Relaxed structures: Na3BiSe4

One point defect at a time was put into Na3BiSe4: Bi vacancy; Se-on-Bi antisite. The perfect cell has 32 atoms. Its lattice was held, and the atoms relaxed.

A neutral Bi vacancy in Na3BiSe4 (I-43m), 32-atom cell, spin-polarized, relaxed in r2SCAN (VASP):
{"group": "R3", "cell": {"a": 10.638, "c": 26.058}, "sites": [["Bi", "3a", 0, 0, 0.2515], ["Bi", "3a", 0, 0, 0.508], ["Bi", "3a", 0, 0, 0.7574], ["Na", "9b", 0.0066, 0.5348, 0.5036], ["Na", "9b", 0.1424, 0.3467, 0.584], ["Na", "9b", 0.1501, 0.7919, 0.3318], ["Na", "9b", 0.1526, 0.369, 0.0804], ["Se", "3a", 0, 0, 0.0093], ["Se", "3a", 0, 0, 0.3522], ["Se", "3a", 0, 0, 0.6086], ["Se", "3a", 0, 0, 0.8586], ["Se", "9b", 0.0621, 0.5109, 0.3887], ["Se", "9b", 0.0692, 0.5553, 0.1379], ["Se", "9b", 0.0714, 0.5116, 0.8814], ["Se", "9b", 0.0958, 0.563, 0.6413]]}

A neutral Bi vacancy in Na3BiSe4 (I-43m), 32-atom cell, spin-polarized, relaxed in PBEsol (VASP):
{"group": "R3", "cell": {"a": 10.51, "c": 25.743}, "sites": [["Bi", "3a", 0, 0, 0.2502], ["Bi", "3a", 0, 0, 0.5056], ["Bi", "3a", 0, 0, 0.7557], ["Na", "9b", 0.0115, 0.5116, 0.5047], ["Na", "9b", 0.1622, 0.3341, 0.5861], ["Na", "9b", 0.1691, 0.824, 0.3338], ["Na", "9b", 0.172, 0.3533, 0.0834], ["Se", "3a", 0, 0, 0.0076], ["Se", "3a", 0, 0, 0.3528], ["Se", "3a", 0, 0, 0.608], ["Se", "3a", 0, 0, 0.8586], ["Se", "9b", 0.0561, 0.5258, 0.3866], ["Se", "9b", 0.062, 0.534, 0.1365], ["Se", "9b", 0.0639, 0.527, 0.8807], ["Se", "9b", 0.0906, 0.5474, 0.6395]]}

A neutral Bi vacancy in Na3BiSe4 (I-43m), 32-atom cell, spin-polarized, relaxed in LDA (CP2K):
{"group": "R3", "cell": {"a": 10.401, "c": 25.476}, "sites": [["Bi", "3a", 0, 0, 0.2491], ["Bi", "3a", 0, 0, 0.5073], ["Bi", "3a", 0, 0, 0.7572], ["Na", "9b", 0.0081, 0.529, 0.5039], ["Na", "9b", 0.1513, 0.3398, 0.5858], ["Na", "9b", 0.1587, 0.8124, 0.3329], ["Na", "9b", 0.1592, 0.3544, 0.0834], ["Se", "3a", 0, 0, 0.0097], ["Se", "3a", 0, 0, 0.3522], ["Se", "3a", 0, 0, 0.6099], ["Se", "3a", 0, 0, 0.8605], ["Se", "9b", 0.0559, 0.5202, 0.387], ["Se", "9b", 0.0626, 0.5412, 0.1364], ["Se", "9b", 0.0645, 0.5088, 0.8784], ["Se", "9b", 0.0874, 0.5523, 0.6409]]}

A neutral Se-on-Bi antisite in Na3BiSe4 (I-43m), 32-atom cell, relaxed in r2SCAN (VASP):
{"group": "F-43m", "cell": {"a": 15.045}, "sites": [["Bi", "4b", 0, 0, 0.5], ["Bi", "4c", 0.25, 0.25, 0.25], ["Bi", "4d", 0.25, 0.25, 0.75], ["Na", "24f", 0, 0, 0.2481], ["Na", "24g", 0.0023, 0.25, 0.25], ["Se", "4a", 0, 0, 0], ["Se", "16e", 0.0936, 0.0936, 0.9064], ["Se", "16e", 0.0996, 0.0996, 0.4004], ["Se", "16e", 0.1499, 0.1499, 0.1499], ["Se", "16e", 0.1503, 0.1503, 0.6503]]}

A neutral Se-on-Bi antisite in Na3BiSe4 (I-43m), 32-atom cell, relaxed in PBEsol (VASP):
{"group": "F-43m", "cell": {"a": 14.863}, "sites": [["Bi", "4b", 0, 0, 0.5], ["Bi", "4c", 0.25, 0.25, 0.25], ["Bi", "4d", 0.25, 0.25, 0.75], ["Na", "24f", 0, 0, 0.2486], ["Na", "24g", 0.0019, 0.25, 0.25], ["Se", "4a", 0, 0, 0], ["Se", "16e", 0.095, 0.095, 0.905], ["Se", "16e", 0.1014, 0.1014, 0.3986], ["Se", "16e", 0.1482, 0.1482, 0.1482], ["Se", "16e", 0.1485, 0.1485, 0.6485]]}

A neutral Se-on-Bi antisite in Na3BiSe4 (I-43m), 32-atom cell, relaxed in LDA (CP2K):
{"group": "F-43m", "cell": {"a": 14.709}, "sites": [["Bi", "4b", 0, 0, 0.5], ["Bi", "4c", 0.25, 0.25, 0.25], ["Bi", "4d", 0.25, 0.25, 0.75], ["Na", "24f", 0, 0, 0.2476], ["Na", "24g", 0.0013, 0.25, 0.25], ["Se", "4a", 0, 0, 0], ["Se", "16e", 0.0961, 0.0961, 0.9039], ["Se", "16e", 0.1018, 0.1018, 0.3982], ["Se", "16e", 0.1477, 0.1477, 0.1477], ["Se", "16e", 0.148, 0.148, 0.648]]}
